Relaxed structures: HfTa4C5

Shear strain was applied to HfTa4C5 between [010] and [001]. The strain is the decrease of the right angle between them, in hundredths of a radian. Indices refer to the conventional cell of the ordered crystal (C2/m). On the cubic axes of the simpler crystal in which Hf and Ta aren't told apart, [001] is of the type <111> and [010] is of the type <110>. Only the atoms relaxed in the strained cells.

HfTa4C5 (C2/m), relaxed in LAK (VASP):
{"group": "C2/m", "cell": {"a": 10.608, "b": 3.194, "c": 7.835, "beta": 119.48}, "sites": [["C", "2d", 0, 0.5, 0.5], ["C", "4i", 0.1035, 0, 0.899], ["C", "4i", 0.201, 0.5, 0.3037], ["Hf", "2b", 0, 0.5, 0], ["Ta", "4i", 0.1005, 0, 0.4006], ["Ta", "4i", 0.1986, 0.5, 0.795]]}

HfTa4C5 (C2/m), +1.5% shear strain between [010] and [001], relaxed in PBEsol (VASP):
{"group": "P-1", "cell": {"a": 3.16, "b": 5.466, "c": 7.054, "alpha": 97.73, "beta": 102.3, "gamma": 106.38}, "sites": [["C", "1g", 0, 0.5, 0.5], ["C", "2i", 0.2046, 0.3081, 0.1012], ["C", "2i", 0.3969, 0.0982, 0.6959], ["Hf", "1d", 0.5, 0, 0], ["Ta", "2i", 0.0971, 0.397, 0.7963], ["Ta", "2i", 0.3009, 0.2004, 0.3999]]}

HfTa4C5 (C2/m), +3% shear strain between [010] and [001], relaxed in PBEsol (VASP):
{"group": "P-1", "cell": {"a": 3.16, "b": 5.455, "c": 7.037, "alpha": 98.04, "beta": 101.69, "gamma": 105.99}, "sites": [["C", "1g", 0, 0.5, 0.5], ["C", "2i", 0.2045, 0.3081, 0.1012], ["C", "2i", 0.3967, 0.0982, 0.6959], ["Hf", "1d", 0.5, 0, 0], ["Ta", "2i", 0.0978, 0.397, 0.7964], ["Ta", "2i", 0.3016, 0.2005, 0.4]]}

HfTa4C5 (C2/m), +3% shear strain between [010] and [001], relaxed in LAK (VASP):
{"group": "P-1", "cell": {"a": 3.195, "b": 5.516, "c": 7.117, "alpha": 98.05, "beta": 101.68, "gamma": 105.99}, "sites": [["C", "1g", 0, 0.5, 0.5], ["C", "2i", 0.2042, 0.3081, 0.101], ["C", "2i", 0.3969, 0.0983, 0.6962], ["Hf", "1d", 0.5, 0, 0], ["Ta", "2i", 0.098, 0.3978, 0.7952], ["Ta", "2i", 0.3023, 0.1998, 0.4007]]}
